Relaxed structures: Sm3SbO3

Films of Sm3SbO3 were cut with (001) or (100) faces. Each has the bulk's composition, and bare surfaces. The in-plane lattice was held at the bulk's, and all atoms relaxed.

Sm3SbO3 (C2/m), spin-polarized, relaxed in PBEsol:
{"group": "C2/m", "cell": {"a": 13.681, "b": 3.808, "c": 12.097, "beta": 119.39}, "sites": [["O", "4i", 0.0604, 0, 0.1992], ["O", "4i", 0.1684, 0.5, 0.0187], ["O", "4i", 0.1935, 0.5, 0.4053], ["Sb", "4i", 0.1163, 0.5, 0.6721], ["Sm", "4i", 0.123, 0, 0.436], ["Sm", "4i", 0.1301, 0, 0.9019], ["Sm", "4i", 0.1514, 0.5, 0.2022]]}

The (001) surface of Sm3SbO3 (C2/m), 10.5 Å film, spin-polarized, relaxed in PBEsol:
14
Lattice="3.8078 0 0 -1.9039 6.8406 0 0 0 22.1956" pbc="T T F"
O 1.904 5.988 6.736
Sm 0 4.943 6.757
Sb 1.904 2.498 7.663
Sm 0 0.114 8.781
O 0 5.671 8.964
Sm 0 3.67 10.181
O 0 1.324 10.789
O 1.904 3.703 11.407
Sm 1.904 1.357 12.015
O 0 6.196 13.232
Sm 1.904 4.912 13.415
Sb 0 2.528 14.533
Sm 1.904 0.083 15.438
O 1.904 5.879 15.46

The (100) surface of Sm3SbO3 (C2/m), 11.9 Å film, spin-polarized, relaxed in PBEsol:
28
Lattice="12.0981 0 0 0 3.8078 0 0 0 23.4834" pbc="T T F"
O 9.912 0 6.643
Sb 4.823 1.904 7.078
Sm 7.677 0 7.317
Sm 2.144 0 7.369
Sm 10.633 1.904 7.506
O 0.954 1.904 7.704
O 8.475 1.904 8.133
O 6.979 0 9.485
O 2.448 0 9.624
Sm 4.803 0 9.944
Sm 1.272 1.904 10.151
Sb 10.717 0 10.316
Sm 7.821 1.904 10.321
O 5.332 1.904 11.06
O 1.376 1.904 12.423
Sb 8.089 0 13.168
Sm 10.984 1.904 13.162
Sm 5.436 1.904 13.332
Sm 1.905 0 13.539
O 4.26 0 13.859
O 11.827 0 13.999
O 10.331 1.904 15.35
O 5.754 1.904 15.779
Sm 8.173 1.904 15.977
Sm 4.564 0 16.114
Sm 11.129 0 16.166
Sb 1.885 1.904 16.406
O 8.894 0 16.841
